Relaxed structures: TaNb2CN2

Films of TaNb2CN2 with (001) faces were cut to different thicknesses. Each has the bulk's composition, and bare surfaces. Indices refer to the conventional cell of the ordered crystal (Immm). The in-plane lattice was held at the bulk's, and all atoms relaxed.

The (001) surface of TaNb2CN2 (Immm), 4.7 Å film, relaxed in PBEsol (VASP):
6
Lattice="3.1185 0 0 0 4.3982 0 0 0 16.0828" pbc="T T F"
N 1.559 2.199 6.535
Nb 1.559 0 6.641
C 0 0 8.041
Ta 0 2.199 8.041
Nb 1.559 0 9.441
N 1.559 2.199 9.548

The (001) surface of TaNb2CN2 (Immm), 9.4 Å film, relaxed in PBEsol (VASP):
12
Lattice="3.1185 0 0 0 4.3982 0 0 0 20.7579" pbc="T T F"
N 1.559 2.199 6.528
Nb 1.559 0 6.678
Ta 0 2.199 7.937
C 0 0 8.031
Nb 1.559 0 9.6
N 1.559 2.199 9.571
N 0 0 11.187
Nb 0 2.199 11.158
C 1.559 2.199 12.727
Ta 1.559 0 12.821
Nb 0 2.199 14.08
N 0 0 14.23

The (001) surface of TaNb2CN2 (Immm), 14.0 Å film, relaxed in PBEsol (VASP):
18
Lattice="3.1185 0 0 0 4.3982 0 0 0 25.4331" pbc="T T F"
N 1.559 2.199 6.525
Nb 1.559 0 6.67
Ta 0 2.199 7.939
C 0 0 8.031
Nb 1.559 0 9.589
N 1.559 2.199 9.566
N 0 0 11.164
Nb 0 2.199 11.211
Ta 1.559 0 12.717
C 1.559 2.199 12.717
Nb 0 2.199 14.222
N 0 0 14.269
Nb 1.559 0 15.844
N 1.559 2.199 15.867
C 0 0 17.402
Ta 0 2.199 17.494
Nb 1.559 0 18.763
N 1.559 2.199 18.908

The (001) surface of TaNb2CN2 (Immm), 18.7 Å film, relaxed in PBEsol (VASP):
24
Lattice="3.1185 0 0 0 4.3982 0 0 0 30.1083" pbc="T T F"
N 1.559 2.199 6.539
Nb 1.559 0 6.678
C 0 0 8.03
Ta 0 2.199 7.956
Nb 1.559 0 9.583
N 1.559 2.199 9.578
N 0 0 11.153
Nb 0 2.199 11.228
Ta 1.559 0 12.718
C 1.559 2.199 12.734
N 0 0 14.241
Nb 0 2.199 14.225
Nb 1.559 0 15.883
N 1.559 2.199 15.867
C 0 0 17.374
Ta 0 2.199 17.391
Nb 1.559 0 18.88
N 1.559 2.199 18.956
N 0 0 20.531
Nb 0 2.199 20.526
C 1.559 2.199 22.078
Ta 1.559 0 22.153
Nb 0 2.199 23.431
N 0 0 23.569
